Relaxed structures: Cd

Hydrostatic pressure was applied to Cd. The atoms and the lattice relaxed at each pressure.

Cd (P63/mmc), at 1.5 GPa, relaxed in PBEsol (Quantum ESPRESSO):
{"group": "P6_3/mmc", "cell": {"a": 2.924, "c": 5.577}, "sites": [["Cd", "2c", "1/3", "2/3", 0.25]]}
